Relaxed structures: Al3BP2As2

One point defect at a time was put into Al3BP2As2: B vacancy; P-on-B antisite. The perfect cell has 72 atoms. Its lattice was held, and the atoms relaxed.

Al3BP2As2 (Pmm2), relaxed in r2SCAN+D4:
{"group": "Pmm2", "cell": {"a": 3.731, "b": 3.75, "c": 10.944}, "sites": [["Al", "1a", 0, 0, 0.5147], ["Al", "1a", 0, 0, 0.9845], ["Al", "1d", 0.5, 0.5, 0.2412], ["As", "1b", 0, 0.5, 0.3787], ["As", "1c", 0.5, 0, 0.6539], ["B", "1d", 0.5, 0.5, 0.7585], ["P", "1b", 0, 0.5, 0.855], ["P", "1c", 0.5, 0, 0.1133]]}

A neutral B vacancy in Al3BP2As2 (Pmm2), 72-atom cell, spin-polarized, relaxed in r2SCAN:
{"group": "Pmm2", "cell": {"a": 11.232, "b": 11.29, "c": 10.966}, "sites": [["Al", "1a", 0, 0, 0.2398], ["Al", "1d", 0.5, 0.5, 0.5143], ["Al", "1d", 0.5, 0.5, 0.9851], ["Al", "2e", 0.3314, 0, 0.2424], ["Al", "2f", 0.1659, 0.5, 0.5132], ["Al", "2f", 0.1682, 0.5, 0.9855], ["Al", "2g", 0, 0.3311, 0.2377], ["Al", "2h", 0.5, 0.1665, 0.9851], ["Al", "2h", 0.5, 0.1687, 0.5114], ["Al", "4i", 0.1619, 0.168, 0.5196], ["Al", "4i", 0.1696, 0.1657, 0.9796], ["Al", "4i", 0.3331, 0.3334, 0.2411], ["As", "1b", 0, 0.5, 0.6545], ["As", "1c", 0.5, 0, 0.3785], ["As", "2e", 0.1644, 0, 0.3831], ["As", "2f", 0.3334, 0.5, 0.6533], ["As", "2g", 0, 0.1757, 0.6675], ["As", "2h", 0.5, 0.3349, 0.3775], ["As", "4i", 0.1658, 0.3321, 0.3782], ["As", "4i", 0.3353, 0.1682, 0.6535], ["B", "2e", 0.3429, 0, 0.7594], ["B", "2g", 0, 0.3389, 0.7567], ["B", "4i", 0.3342, 0.3342, 0.7582], ["P", "1b", 0, 0.5, 0.1126], ["P", "1c", 0.5, 0, 0.8535], ["P", "2e", 0.1936, 0, 0.853], ["P", "2f", 0.3338, 0.5, 0.1143], ["P", "2g", 0, 0.1642, 0.1072], ["P", "2h", 0.5, 0.3338, 0.8554], ["P", "4i", 0.1685, 0.3354, 0.8549], ["P", "4i", 0.3331, 0.1669, 0.1144]]}

A neutral B vacancy in Al3BP2As2 (Pmm2), 72-atom cell, spin-polarized, relaxed in PBEsol:
{"group": "Pmm2", "cell": {"a": 11.183, "b": 11.249, "c": 10.976}, "sites": [["Al", "1a", 0, 0, 0.2396], ["Al", "1d", 0.5, 0.5, 0.5154], ["Al", "1d", 0.5, 0.5, 0.9843], ["Al", "2e", 0.3311, 0, 0.242], ["Al", "2f", 0.1656, 0.5, 0.514], ["Al", "2f", 0.1682, 0.5, 0.9848], ["Al", "2g", 0, 0.3306, 0.2371], ["Al", "2h", 0.5, 0.1662, 0.984], ["Al", "2h", 0.5, 0.1691, 0.5115], ["Al", "4i", 0.1598, 0.168, 0.5216], ["Al", "4i", 0.1697, 0.1644, 0.9781], ["Al", "4i", 0.3328, 0.3331, 0.2407], ["As", "1b", 0, 0.5, 0.6564], ["As", "1c", 0.5, 0, 0.3786], ["As", "2e", 0.1644, 0, 0.384], ["As", "2f", 0.3332, 0.5, 0.6551], ["As", "2g", 0, 0.1707, 0.6739], ["As", "2h", 0.5, 0.3354, 0.3774], ["As", "4i", 0.1655, 0.3315, 0.3788], ["As", "4i", 0.3351, 0.1683, 0.6549], ["B", "2e", 0.3431, 0, 0.759], ["B", "2g", 0, 0.3384, 0.7581], ["B", "4i", 0.3341, 0.3342, 0.7587], ["P", "1b", 0, 0.5, 0.1122], ["P", "1c", 0.5, 0, 0.8516], ["P", "2e", 0.1907, 0, 0.8476], ["P", "2f", 0.3338, 0.5, 0.114], ["P", "2g", 0, 0.1638, 0.106], ["P", "2h", 0.5, 0.3337, 0.8538], ["P", "4i", 0.1682, 0.3352, 0.8534], ["P", "4i", 0.3329, 0.1667, 0.1135]]}

A neutral B vacancy in Al3BP2As2 (Pmm2), 72-atom cell, spin-polarized, relaxed in r2SCAN+D4:
{"group": "Pmm2", "cell": {"a": 11.193, "b": 11.251, "c": 10.944}, "sites": [["Al", "1a", 0, 0, 0.2398], ["Al", "1d", 0.5, 0.5, 0.5143], ["Al", "1d", 0.5, 0.5, 0.9851], ["Al", "2e", 0.3314, 0, 0.2423], ["Al", "2f", 0.1659, 0.5, 0.5133], ["Al", "2f", 0.1681, 0.5, 0.9856], ["Al", "2g", 0, 0.331, 0.2378], ["Al", "2h", 0.5, 0.1664, 0.985], ["Al", "2h", 0.5, 0.1687, 0.5113], ["Al", "4i", 0.1616, 0.1679, 0.5199], ["Al", "4i", 0.1694, 0.1653, 0.9793], ["Al", "4i", 0.333, 0.3333, 0.2411], ["As", "1b", 0, 0.5, 0.6546], ["As", "1c", 0.5, 0, 0.3784], ["As", "2e", 0.1645, 0, 0.3832], ["As", "2f", 0.3334, 0.5, 0.6534], ["As", "2g", 0, 0.1745, 0.6685], ["As", "2h", 0.5, 0.335, 0.3774], ["As", "4i", 0.1658, 0.332, 0.3784], ["As", "4i", 0.3353, 0.1682, 0.6535], ["B", "2e", 0.3427, 0, 0.7593], ["B", "2g", 0, 0.3386, 0.7572], ["B", "4i", 0.3341, 0.3342, 0.7583], ["P", "1b", 0, 0.5, 0.1128], ["P", "1c", 0.5, 0, 0.8533], ["P", "2e", 0.192, 0, 0.8515], ["P", "2f", 0.3338, 0.5, 0.1144], ["P", "2g", 0, 0.1641, 0.1072], ["P", "2h", 0.5, 0.3338, 0.8553], ["P", "4i", 0.1684, 0.3354, 0.8549], ["P", "4i", 0.333, 0.1668, 0.1141]]}

A neutral P-on-B antisite in Al3BP2As2 (Pmm2), 72-atom cell, relaxed in r2SCAN:
{"group": "Pmm2", "cell": {"a": 11.232, "b": 11.29, "c": 10.966}, "sites": [["Al", "1a", 0, 0, 0.2409], ["Al", "1d", 0.5, 0.5, 0.5152], ["Al", "1d", 0.5, 0.5, 0.984], ["Al", "2e", 0.3325, 0, 0.243], ["Al", "2f", 0.1664, 0.5, 0.5144], ["Al", "2f", 0.1675, 0.5, 0.9857], ["Al", "2g", 0, 0.3319, 0.2392], ["Al", "2h", 0.5, 0.1666, 0.985], ["Al", "2h", 0.5, 0.1678, 0.5137], ["Al", "4i", 0.1693, 0.1691, 0.5148], ["Al", "4i", 0.1695, 0.168, 0.9838], ["Al", "4i", 0.3344, 0.3344, 0.2412], ["As", "1b", 0, 0.5, 0.6549], ["As", "1c", 0.5, 0, 0.3792], ["As", "2e", 0.165, 0, 0.3815], ["As", "2f", 0.3334, 0.5, 0.6537], ["As", "2g", 0, 0.1908, 0.6497], ["As", "2h", 0.5, 0.3344, 0.3789], ["As", "4i", 0.1669, 0.3339, 0.3769], ["As", "4i", 0.3352, 0.1672, 0.6541], ["B", "2e", 0.3433, 0, 0.7593], ["B", "2g", 0, 0.3411, 0.7598], ["B", "4i", 0.3339, 0.334, 0.7584], ["P", "1a", 0, 0, 0.7593], ["P", "1b", 0, 0.5, 0.1132], ["P", "1c", 0.5, 0, 0.8542], ["P", "2e", 0.1925, 0, 0.8579], ["P", "2f", 0.3343, 0.5, 0.1131], ["P", "2g", 0, 0.1647, 0.1098], ["P", "2h", 0.5, 0.3335, 0.8552], ["P", "4i", 0.1674, 0.3349, 0.8555], ["P", "4i", 0.334, 0.1671, 0.1151]]}

A neutral P-on-B antisite in Al3BP2As2 (Pmm2), 72-atom cell, relaxed in PBEsol:
{"group": "Pmm2", "cell": {"a": 11.183, "b": 11.249, "c": 10.976}, "sites": [["Al", "1a", 0, 0, 0.2405], ["Al", "1d", 0.5, 0.5, 0.5163], ["Al", "1d", 0.5, 0.5, 0.983], ["Al", "2e", 0.3325, 0, 0.2424], ["Al", "2f", 0.1664, 0.5, 0.5154], ["Al", "2f", 0.1674, 0.5, 0.9849], ["Al", "2g", 0, 0.3317, 0.2389], ["Al", "2h", 0.5, 0.1667, 0.9841], ["Al", "2h", 0.5, 0.1679, 0.5144], ["Al", "4i", 0.1693, 0.1682, 0.983], ["Al", "4i", 0.1698, 0.1688, 0.5155], ["Al", "4i", 0.3344, 0.3345, 0.2409], ["As", "1b", 0, 0.5, 0.6566], ["As", "1c", 0.5, 0, 0.3794], ["As", "2e", 0.165, 0, 0.3814], ["As", "2f", 0.3334, 0.5, 0.6556], ["As", "2g", 0, 0.1908, 0.6505], ["As", "2h", 0.5, 0.3345, 0.3792], ["As", "4i", 0.1669, 0.3339, 0.3773], ["As", "4i", 0.3353, 0.1672, 0.6561], ["B", "2e", 0.3436, 0, 0.759], ["B", "2g", 0, 0.3411, 0.761], ["B", "4i", 0.3339, 0.334, 0.759], ["P", "1a", 0, 0, 0.7597], ["P", "1b", 0, 0.5, 0.1129], ["P", "1c", 0.5, 0, 0.8531], ["P", "2e", 0.1927, 0, 0.857], ["P", "2f", 0.3343, 0.5, 0.1124], ["P", "2g", 0, 0.1646, 0.1092], ["P", "2h", 0.5, 0.3335, 0.8537], ["P", "4i", 0.1674, 0.3349, 0.854], ["P", "4i", 0.3339, 0.1671, 0.1145]]}

A neutral P-on-B antisite in Al3BP2As2 (Pmm2), 72-atom cell, relaxed in r2SCAN+D4:
{"group": "Pmm2", "cell": {"a": 11.193, "b": 11.251, "c": 10.944}, "sites": [["Al", "1a", 0, 0, 0.2408], ["Al", "1d", 0.5, 0.5, 0.5153], ["Al", "1d", 0.5, 0.5, 0.984], ["Al", "2e", 0.3325, 0, 0.2429], ["Al", "2f", 0.1664, 0.5, 0.5145], ["Al", "2f", 0.1675, 0.5, 0.9857], ["Al", "2g", 0, 0.3318, 0.2392], ["Al", "2h", 0.5, 0.1666, 0.985], ["Al", "2h", 0.5, 0.1678, 0.5137], ["Al", "4i", 0.1692, 0.169, 0.5149], ["Al", "4i", 0.1694, 0.168, 0.9837], ["Al", "4i", 0.3343, 0.3343, 0.2412], ["As", "1b", 0, 0.5, 0.6551], ["As", "1c", 0.5, 0, 0.3792], ["As", "2e", 0.1649, 0, 0.3815], ["As", "2f", 0.3334, 0.5, 0.6538], ["As", "2g", 0, 0.1907, 0.6499], ["As", "2h", 0.5, 0.3344, 0.3789], ["As", "4i", 0.1669, 0.3339, 0.377], ["As", "4i", 0.3352, 0.1672, 0.6542], ["B", "2e", 0.3431, 0, 0.7591], ["B", "2g", 0, 0.3412, 0.7601], ["B", "4i", 0.3339, 0.334, 0.7585], ["P", "1a", 0, 0, 0.7592], ["P", "1b", 0, 0.5, 0.1132], ["P", "1c", 0.5, 0, 0.8542], ["P", "2e", 0.1921, 0, 0.8576], ["P", "2f", 0.3343, 0.5, 0.1131], ["P", "2g", 0, 0.1646, 0.1097], ["P", "2h", 0.5, 0.3335, 0.8551], ["P", "4i", 0.1674, 0.3349, 0.8554], ["P", "4i", 0.3339, 0.1671, 0.115]]}
